Cubic Ba2CaMnO6 from first principles

The starting structure is a calculated one from the Open Quantum Materials Database.

The geometry is from r2SCAN (VASP, 520 eV cutoff) under symmetry constraints. Single-point runs followed with LAK (VASP). Values from PBEsol (VASP) and the machine-learned potential CHGNet 0.3.0 follow a separate relaxation.

Computing times, on virtual CPUs of a shared Intel Xeon server
Method | k-points | One run
r2SCAN (VASP) | 8×8×8 | not given
r2SCAN (GPAW) | 8×8×8 | 5.7 min on 8 CPUs
PBEsol (VASP) | 8×8×8 | not given
rMS-RPBEl (VASP) | 8×8×8 | not given
LAK (VASP) | 8×8×8 | not given
HSE06 (VASP) | 5×5×5 | not given
CHGNet 0.3.0 | n/a | under 1 s on 1 CPU
PBEsol+DMFT (w2dynamics) | 10×10×10 | not given
One run is the wall time to compute the 10-atom cell from scratch, at fixed geometry with those k-points, plus any analysis of its bands, orbitals and charges, which differs between methods. DMFT's k-points and times are for primitive cells, which can have fewer atoms, and one run covers its bands and all the iterations of its loop.

r2SCAN tends to overstate a metal's moments. The formation energy's elemental references include antiferromagnetic fcc Mn. The density of states is a broadened average over interpolated bands, and can be 20% or more from the value at the Fermi level itself. The spins were started parallel, and another order may lie lower.

data_Ba2CaMnO6
_symmetry_space_group_name_H-M 'Fm-3m'
_symmetry_Int_Tables_number 225
_cell_length_a 8.25
_cell_length_b 8.25
_cell_length_c 8.25
_cell_angle_alpha 90
_cell_angle_beta 90
_cell_angle_gamma 90
loop_
_atom_site_label
_atom_site_fract_x
_atom_site_fract_y
_atom_site_fract_z
O1 0 0 0.2748
Ca1 0 0 0
Mn1 0 0 0.5
Ba1 0.25 0.25 0.25

At 0 K, CHGNet 0.3.0 finds no imaginary vibration in a supercell of 80 atoms.

Property | r2SCAN | PBEsol | CHGNet 0.3.0 | LAK
Formation energy (eV/atom) | −2.500 | −2.390 | n/a | n/a
Spin moment per atom (μB) | 0.10 | 0.10 | n/a | 0.25
Volume per atom (Å³) | 14.04 | 13.46 | 15.08 | n/a
Bulk modulus (GPa) | n/a | n/a | 96 | n/a
Density of states at E_F (states/eV per atom) | 0.89 | 0.62 | n/a | 1.30

It has no band gap in r2SCAN, and the states at the Fermi level are mainly O p and Mn d. Dynamical mean-field theory (PBEsol+DMFT in w2dynamics; U = 6.8 eV and J = 0.76 eV on Mn d; a static U of 8 eV on O p) describes the paramagnet at 600 K. Such results depend on U and J, and some true Mott insulators stay metals. The paramagnet is a metal whose quasiparticles are damped, so its mass enhancement is rough. It has a mass enhancement of 1.8 and unscreened d moments of up to 1.2 μB.